Relaxed structures: Sr2MgZn

The amount of Li in Sr2MgZn was varied, by putting it in place of one Zn atom in cells of 40 and 16 atoms. In each cell the atoms and the lattice relaxed.

Sr2MgZn (P4/mmm), relaxed in r2SCAN:
{"group": "P4/mmm", "cell": {"a": 3.938, "c": 8.496}, "sites": [["Mg", "1c", 0.5, 0.5, 0], ["Sr", "2g", 0, 0, 0.2774], ["Zn", "1d", 0.5, 0.5, 0.5]]}

Sr2MgZn (P4/mmm), relaxed in PBEsol:
{"group": "P4/mmm", "cell": {"a": 3.875, "c": 8.377}, "sites": [["Mg", "1c", 0.5, 0.5, 0], ["Sr", "2g", 0, 0, 0.2771], ["Zn", "1d", 0.5, 0.5, 0.5]]}

Sr2MgZn (P4/mmm), relaxed in r2SCAN+D3(BJ):
{"group": "P4/mmm", "cell": {"a": 3.91, "c": 8.395}, "sites": [["Mg", "1c", 0.5, 0.5, 0], ["Sr", "2g", 0, 0, 0.2766], ["Zn", "1d", 0.5, 0.5, 0.5]]}

Sr2MgZn (P4/mmm), relaxed in HISS:
{"group": "P4/mmm", "cell": {"a": 3.978, "c": 8.602}, "sites": [["Mg", "1c", 0.5, 0.5, 0], ["Sr", "2g", 0, 0, 0.2746], ["Zn", "1d", 0.5, 0.5, 0.5]]}

Sr2MgZn (P4/mmm), relaxed in HSE06:
{"group": "P4/mmm", "cell": {"a": 3.978, "c": 8.551}, "sites": [["Mg", "1c", 0.5, 0.5, 0], ["Sr", "2g", 0, 0, 0.2738], ["Zn", "1d", 0.5, 0.5, 0.5]]}

Li substituting for Zn in Sr2MgZn (P4/mmm), 10% Li, relaxed in r2SCAN:
{"group": "I4/m", "cell": {"a": 12.539, "c": 16.895}, "sites": [["Li", "2b", 0, 0, 0.5], ["Mg", "4e", 0, 0, 0.2522], ["Mg", "16i", 0.0977, 0.6986, 0.2501], ["Sr", "8g", 0, 0.5, 0.1111], ["Sr", "16i", 0.0994, 0.1998, 0.112], ["Sr", "16i", 0.1041, 0.205, 0.3852], ["Zn", "2a", 0, 0, 0], ["Zn", "8h", 0.0969, 0.7044, 0.5], ["Zn", "8h", 0.099, 0.7009, 0]]}

Li substituting for Zn in Sr2MgZn (P4/mmm), 10% Li, relaxed in PBEsol:
{"group": "I4/m", "cell": {"a": 12.364, "c": 16.554}, "sites": [["Li", "2b", 0, 0, 0.5], ["Mg", "4e", 0, 0, 0.2524], ["Mg", "16i", 0.0981, 0.6989, 0.2501], ["Sr", "8g", 0, 0.5, 0.1115], ["Sr", "16i", 0.0996, 0.1998, 0.1123], ["Sr", "16i", 0.1037, 0.2048, 0.3852], ["Zn", "2a", 0, 0, 0], ["Zn", "8h", 0.0976, 0.7038, 0.5], ["Zn", "8h", 0.0993, 0.7008, 0]]}

Li substituting for Zn in Sr2MgZn (P4/mmm), 10% Li, relaxed in r2SCAN+D3(BJ):
{"group": "I4/m", "cell": {"a": 12.439, "c": 16.726}, "sites": [["Li", "2b", 0, 0, 0.5], ["Mg", "4e", 0, 0, 0.2522], ["Mg", "16i", 0.0978, 0.6987, 0.2501], ["Sr", "8g", 0, 0.5, 0.1113], ["Sr", "16i", 0.0995, 0.1998, 0.1123], ["Sr", "16i", 0.104, 0.2047, 0.3851], ["Zn", "2a", 0, 0, 0], ["Zn", "8h", 0.0971, 0.7042, 0.5], ["Zn", "8h", 0.0991, 0.7009, 0]]}

Li substituting for Zn in Sr2MgZn (P4/mmm), 10% Li, relaxed in HISS:
{"group": "I4/m", "cell": {"a": 12.72, "c": 16.967}, "sites": [["Li", "2b", 0, 0, 0.5], ["Mg", "4e", 0, 0, 0.2519], ["Mg", "16i", 0.0983, 0.6989, 0.2502], ["Sr", "8g", 0, 0.5, 0.1131], ["Sr", "16i", 0.0993, 0.1998, 0.1137], ["Sr", "16i", 0.1036, 0.2045, 0.3837], ["Zn", "2a", 0, 0, 0], ["Zn", "8h", 0.0974, 0.7032, 0.5], ["Zn", "8h", 0.0989, 0.7008, 0]]}

Li substituting for Zn in Sr2MgZn (P4/mmm), 10% Li, relaxed in HSE06:
{"group": "I4/m", "cell": {"a": 12.706, "c": 16.903}, "sites": [["Li", "2b", 0, 0, 0.5], ["Mg", "4e", 0, 0, 0.2519], ["Mg", "16i", 0.0984, 0.699, 0.2501], ["Sr", "8g", 0, 0.5, 0.1133], ["Sr", "16i", 0.0993, 0.1998, 0.114], ["Sr", "16i", 0.1034, 0.2043, 0.3835], ["Zn", "2a", 0, 0, 0], ["Zn", "8h", 0.0974, 0.7034, 0.5], ["Zn", "8h", 0.0992, 0.7007, 0]]}

Li substituting for Zn in Sr2MgZn (P4/mmm), 25% Li, relaxed in r2SCAN:
{"group": "I4/mmm", "cell": {"a": 7.999, "c": 16.829}, "sites": [["Li", "2b", 0, 0, 0.5], ["Mg", "4d", 0, 0.5, 0.25], ["Mg", "4e", 0, 0, 0.2551], ["Sr", "16m", 0.2436, 0.2436, 0.1152], ["Zn", "2a", 0, 0, 0], ["Zn", "4c", 0, 0.5, 0]]}

Li substituting for Zn in Sr2MgZn (P4/mmm), 25% Li, relaxed in PBEsol:
{"group": "I4/mmm", "cell": {"a": 7.861, "c": 16.586}, "sites": [["Li", "2b", 0, 0, 0.5], ["Mg", "4d", 0, 0.5, 0.25], ["Mg", "4e", 0, 0, 0.2546], ["Sr", "16m", 0.244, 0.244, 0.115], ["Zn", "2a", 0, 0, 0], ["Zn", "4c", 0, 0.5, 0]]}

Li substituting for Zn in Sr2MgZn (P4/mmm), 25% Li, relaxed in r2SCAN+D3(BJ):
{"group": "I4/mmm", "cell": {"a": 7.929, "c": 16.689}, "sites": [["Li", "2b", 0, 0, 0.5], ["Mg", "4d", 0, 0.5, 0.25], ["Mg", "4e", 0, 0, 0.2549], ["Sr", "16m", 0.2439, 0.2439, 0.1152], ["Zn", "2a", 0, 0, 0], ["Zn", "4c", 0, 0.5, 0]]}

Li substituting for Zn in Sr2MgZn (P4/mmm), 25% Li, relaxed in HISS:
{"group": "I4/mmm", "cell": {"a": 8.091, "c": 16.962}, "sites": [["Li", "2b", 0, 0, 0.5], ["Mg", "4d", 0, 0.5, 0.25], ["Mg", "4e", 0, 0, 0.2548], ["Sr", "16m", 0.2443, 0.2443, 0.1165], ["Zn", "2a", 0, 0, 0], ["Zn", "4c", 0, 0.5, 0]]}

Li substituting for Zn in Sr2MgZn (P4/mmm), 25% Li, relaxed in HSE06:
{"group": "I4/mmm", "cell": {"a": 8.077, "c": 16.895}, "sites": [["Li", "2b", 0, 0, 0.5], ["Mg", "4d", 0, 0.5, 0.25], ["Mg", "4e", 0, 0, 0.2545], ["Sr", "16m", 0.2445, 0.2445, 0.1167], ["Zn", "2a", 0, 0, 0], ["Zn", "4c", 0, 0.5, 0]]}
